Relaxed structures: BaTiO3

In BaTiO3, one Ba atom in 6 was replaced by Sr or La. All runs used one cell of 30 atoms, in which the atoms and the lattice relaxed.

Sr substituting for Ba in BaTiO3 (Pm), 1 in 6, relaxed in PBEsol (VASP):
30
Lattice="-0.0036 -3.9516 -5.6723 0.0036 -3.9516 5.6723 -8.478 0 -2.8416" pbc="T T T"
Ba -5.654 -3.952 -5.686
O -2.795 -3.952 -5.602
O -7.066 -5.959 -4.169
O -4.273 -5.93 -4.177
O -4.273 -1.973 -4.177
O -7.066 -1.944 -4.169
Ti -5.672 -5.938 -2.925
Ti -5.672 -1.965 -2.925
O -5.67 -3.952 -2.778
Ba -2.834 -3.952 -2.848
O -0.001 -3.952 -2.768
O -7.095 -5.947 -1.357
O -7.095 -1.956 -1.357
O -1.412 -5.96 -1.33
O -4.206 -5.939 -1.34
O -4.206 -1.964 -1.34
O -1.412 -1.944 -1.33
Ti -2.807 -5.938 -0.086
Ti -2.807 -1.965 -0.086
Ba -5.647 -3.952 -0.02
Ba -0.001 -3.952 -0.013
O -2.806 -3.952 0.055
O -1.38 -5.947 1.484
O -1.38 -1.956 1.484
Ti 0.001 -5.934 2.743
Ti 0.001 -1.969 2.743
Ba -2.824 -3.952 2.818
O -5.683 -3.952 2.9
O 0.002 -3.952 2.916
Sr 0.002 -3.952 5.599

La substituting for Ba in BaTiO3 (Pm), 1 in 6, relaxed in PBEsol (VASP):
30
Lattice="0.0004 -3.9685 -5.6149 -0.0004 -3.9685 5.6149 -8.4223 0 -2.8068" pbc="T T T"
Ba -5.611 -3.969 -5.584
O -2.72 -3.969 -5.587
La -0.001 -3.969 -5.6
O -7.057 -6.01 -4.158
O -4.211 -5.953 -4.188
O -4.211 -1.984 -4.188
O -7.057 -1.927 -4.158
Ti -5.618 -5.958 -2.785
Ti 0 -5.952 -2.787
O -5.639 -3.969 -2.778
Ba -2.815 -3.969 -2.777
O 0.001 -3.969 -2.82
Ti -5.618 -1.979 -2.785
Ti 0 -1.985 -2.787
O -7.059 -6.012 -1.409
O -4.21 -5.977 -1.38
O -1.363 -6.014 -1.35
O -4.21 -1.96 -1.38
O -7.059 -1.925 -1.409
O -1.363 -1.923 -1.35
Ti -2.805 -5.958 0.022
Ba -5.608 -3.969 0.014
O -2.782 -3.969 0.017
Ba 0 -3.969 0.022
Ti -2.805 -1.979 0.022
O -1.365 -6.009 1.4
O -1.365 -1.928 1.4
O -5.701 -3.969 2.826
Ba -2.812 -3.969 2.821
O 0 -3.969 2.869
